Relaxed structures: NiCu3Al

Films of NiCu3Al with (11-20) faces were cut to different thicknesses. Each has the bulk's composition, and bare surfaces. The in-plane lattice was held at the bulk's, and all atoms relaxed.

NiCu3Al (R3m), spin-polarized, relaxed in PBEsol:
{"group": "R3m", "cell": {"a": 2.589, "c": 30.501}, "sites": [["Al", "3a", 0, 0, 0.8003], ["Cu", "3a", 0, 0, 0.2022], ["Cu", "3a", 0, 0, 0.3985], ["Cu", "3a", 0, 0, 0.9985], ["Ni", "3a", 0, 0, 0.6006]]}

The (11-20) surface of NiCu3Al (R3m), 5.2 Å film, spin-polarized, relaxed in PBEsol:
20
Lattice="10.2763 0 0 -0.6521 4.4359 0 0 0 16.8829" pbc="T T F"
Al 3.926 1.348 6.304
Cu 5.766 3.084 6.616
Cu 1.445 4.037 6.629
Cu 9.909 2.189 6.678
Ni 8.157 0.429 6.762
Cu 6.022 0.898 7.73
Cu 1.806 1.8 7.712
Al 3.601 3.561 7.658
Ni 7.822 2.658 7.793
Cu 9.616 4.393 7.767
Ni 8.148 0.44 9.09
Cu 9.942 2.175 9.116
Al 3.927 1.343 9.225
Cu 5.696 3.116 9.153
Cu 1.48 4.018 9.171
Ni 7.831 2.647 10.12
Cu 9.583 4.407 10.205
Cu 6.092 0.866 10.267
Cu 1.771 1.819 10.254
Al 3.6 3.566 10.579

The (11-20) surface of NiCu3Al (R3m), 6.5 Å film, spin-polarized, relaxed in PBEsol:
25
Lattice="10.2763 0 0 -0.6521 4.4359 0 0 0 18.1772" pbc="T T F"
Al 3.922 1.351 6.205
Cu 5.791 3.072 6.597
Cu 1.424 4.049 6.595
Cu 9.899 2.192 6.685
Ni 8.164 0.422 6.797
Al 3.604 3.565 7.588
Cu 1.801 1.798 7.736
Cu 6.022 0.901 7.757
Cu 9.614 4.395 7.821
Ni 7.831 2.651 7.85
Ni 8.143 0.443 9.089
Al 3.907 1.348 9.089
Cu 9.955 2.176 9.089
Cu 5.713 3.121 9.089
Cu 1.48 4.009 9.089
Ni 7.831 2.651 10.327
Cu 6.022 0.901 10.42
Cu 1.801 1.798 10.441
Cu 9.614 4.395 10.356
Al 3.604 3.565 10.589
Ni 8.164 0.422 11.381
Cu 9.899 2.192 11.492
Cu 5.791 3.072 11.58
Cu 1.424 4.049 11.582
Al 3.922 1.351 11.972

The (11-20) surface of NiCu3Al (R3m), 7.8 Å film, spin-polarized, relaxed in PBEsol:
30
Lattice="10.2763 0 0 -0.6521 4.4359 0 0 0 19.4716" pbc="T T F"
Al 3.928 1.347 6.139
Cu 5.807 3.051 6.605
Cu 1.414 4.062 6.59
Cu 9.885 2.205 6.718
Ni 8.167 0.418 6.828
Al 3.606 3.562 7.545
Cu 6.028 0.887 7.749
Cu 1.795 1.805 7.719
Cu 9.615 4.402 7.841
Ni 7.829 2.654 7.904
Al 3.913 1.344 9.019
Ni 8.147 0.445 9.133
Cu 9.948 2.18 9.133
Cu 5.712 3.124 9.11
Cu 1.476 4 9.099
Ni 7.821 2.663 10.339
Cu 9.622 4.398 10.338
Cu 6.038 0.906 10.362
Cu 1.802 1.783 10.373
Al 3.587 3.562 10.453
Ni 8.155 0.436 11.568
Cu 9.941 2.184 11.63
Cu 5.702 3.105 11.723
Cu 1.469 4.023 11.753
Al 3.932 1.344 11.927
Ni 7.841 2.636 12.644
Cu 9.558 4.423 12.754
Cu 6.133 0.833 12.867
Cu 1.74 1.844 12.881
Al 3.602 3.565 13.332

The (11-20) surface of NiCu3Al (R3m), 9.1 Å film, spin-polarized, relaxed in PBEsol:
35
Lattice="10.2763 0 0 -0.6521 4.4359 0 0 0 20.7659" pbc="T T F"
Al 3.951 1.351 6.164
Cu 5.821 3.055 6.607
Cu 1.406 4.066 6.595
Cu 9.877 2.213 6.727
Ni 8.169 0.418 6.864
Al 3.607 3.562 7.518
Cu 1.79 1.804 7.708
Cu 6.031 0.891 7.767
Ni 7.833 2.651 7.928
Cu 9.614 4.409 7.864
Al 3.901 1.343 8.992
Cu 9.942 2.177 9.15
Cu 5.723 3.125 9.109
Cu 1.463 3.988 9.098
Ni 8.152 0.442 9.186
Cu 6.034 0.915 10.383
Cu 1.794 1.763 10.383
Ni 7.828 2.657 10.383
Al 3.589 3.562 10.383
Cu 9.61 4.394 10.383
Ni 8.152 0.442 11.58
Cu 9.942 2.177 11.616
Cu 5.723 3.125 11.657
Cu 1.463 3.988 11.668
Al 3.901 1.343 11.774
Ni 7.833 2.651 12.838
Cu 9.614 4.409 12.902
Cu 6.031 0.891 12.999
Cu 1.79 1.804 13.057
Al 3.607 3.562 13.248
Ni 8.169 0.418 13.901
Cu 9.877 2.213 14.039
Cu 5.821 3.055 14.158
Cu 1.406 4.066 14.171
Al 3.951 1.351 14.602
